Relaxed structures: Hf5C2N3

In Hf5C2N3, one N atom in 9 (site 2 of 2) was replaced by P or S. All runs used one cell of 30 atoms, in which the atoms and the lattice relaxed.

Hf5C2N3 (C2/m), relaxed in PBEsol (Quantum ESPRESSO):
{"group": "C2/m", "cell": {"a": 5.578, "b": 3.218, "c": 13.215, "beta": 98.15}, "sites": [["C", "4i", 0.0998, 0, 0.2994], ["Hf", "2a", 0, 0, 0], ["Hf", "4i", 0.1003, 0.5, 0.7999], ["Hf", "4i", 0.2005, 0, 0.6023], ["N", "2d", 0, 0.5, 0.5], ["N", "4i", 0.1988, 0.5, 0.0964]]}

P substituting for N (site 2 of 2) in Hf5C2N3 (C2/m), 1 in 9, relaxed in PBEsol (Quantum ESPRESSO):
{"group": "C2/m", "cell": {"a": 5.636, "b": 9.754, "c": 13.371, "beta": 98.11}, "sites": [["C", "4i", 0.1012, 0, 0.2939], ["C", "8j", 0.0963, 0.3351, 0.2939], ["Hf", "2a", 0, 0, 0], ["Hf", "4g", 0, 0.3338, 0], ["Hf", "4i", 0.1012, 0.5, 0.803], ["Hf", "4i", 0.1845, 0, 0.6092], ["Hf", "8j", 0.1015, 0.1667, 0.8037], ["Hf", "8j", 0.212, 0.3242, 0.6093], ["N", "4h", 0, 0.1667, 0.5], ["N", "4i", 0.1989, 0.5, 0.0944], ["N", "8j", 0.1978, 0.1668, 0.0943], ["P", "2d", 0, 0.5, 0.5]]}

S substituting for N (site 2 of 2) in Hf5C2N3 (C2/m), 1 in 9, relaxed in PBEsol (Quantum ESPRESSO):
{"group": "C2/m", "cell": {"a": 5.628, "b": 9.741, "c": 13.373, "beta": 98.11}, "sites": [["C", "4i", 0.1031, 0, 0.2948], ["C", "8j", 0.0959, 0.3357, 0.2948], ["Hf", "2a", 0, 0, 0], ["Hf", "4g", 0, 0.3341, 0], ["Hf", "4i", 0.1009, 0.5, 0.8019], ["Hf", "4i", 0.1822, 0, 0.6108], ["Hf", "8j", 0.1014, 0.1666, 0.8037], ["Hf", "8j", 0.214, 0.3227, 0.6108], ["N", "4h", 0, 0.1667, 0.5], ["N", "4i", 0.1985, 0.5, 0.0942], ["N", "8j", 0.1978, 0.1669, 0.0937], ["S", "2d", 0, 0.5, 0.5]]}
